Crystal record: Li2H6SeSO10 (P1)

This crystal was derived from NaH3SO5 (Cc) by replacing 50% of the S by Se in an ordered pattern, then replacing Na by Li. Relaxed with PBEsol (VASP) in place of PBEsol (our DFT code), this cell has proportions that differ by 2%, so its geometry is uncertain.

The geometry is from PBEsol (our DFT code, 420 eV cutoff). Single-point runs followed with the hybrid PBE0@PBE (GPAW). Values from the machine-learned potential MACE-MPA-0 follow a separate relaxation.

Computing times, on virtual CPUs of a shared Intel Xeon (Granite Rapids) server
Method | k-points | One run
PBEsol (our DFT code) | 4×4×3 | 94 s on 1 CPU
PBE0@PBE (GPAW) | 2×2×2 | not given
MACE-MPA-0 | n/a | under 1 s on 1 CPU
One run is the wall time to compute the 20-atom cell from scratch, at fixed geometry with those k-points, plus any analysis of its bands, orbitals and charges, which differs between methods.

The formation energy's elemental references include the S8 molecule.

Property | PBEsol | PBE0@PBE | MACE-MPA-0
Band gap (eV) | 4.08 | 6.97 | n/a
Formation energy (eV/atom) | −1.299 | n/a | −1.386
Volume per atom (Å³) | 9.86 | n/a | 10.83
Mean static permittivity | 6.2 | n/a | n/a

In PBEsol the gap is direct; the valence edge is mainly O p; the conduction edge is mainly O p and Se s. In VASP, PBEsol gives a volume per atom of 9.48 Å³.

At 0 K, PBEsol finds no imaginary vibration at the zone centre.

The crystal is triclinic (P1). Its primitive cell in extended XYZ format, in Å:
20
Lattice="-4.0253 3.5416 -0.0655 -4.096 -3.6103 -0.1133 -3.5976 0.0132 6.7107" pbc="T T T"
H -5.443 1.374 5.258
H -3.581 -1.387 1.895
H -6.813 1.665 4.578
H -4.916 -1.734 1.166
H -7.104 -0.507 -0.088
H -8.889 0.359 3.137
O -3.591 -0.279 4.234
O -1.706 0.135 0.92
O -5.651 -2.097 3.93
O -3.909 2.046 0.715
O -10.06 0.163 6.143
O -8.281 -0.295 2.6
O -7.87 -1.515 5.437
O -5.852 1.597 2.128
O -6.27 0.922 4.947
O -4.416 -0.978 1.554
Li -5.394 -0.141 3.265
Li -3.586 0.14 -0.033
Se -6.877 -2.679 4.867
S -4.982 2.626 1.554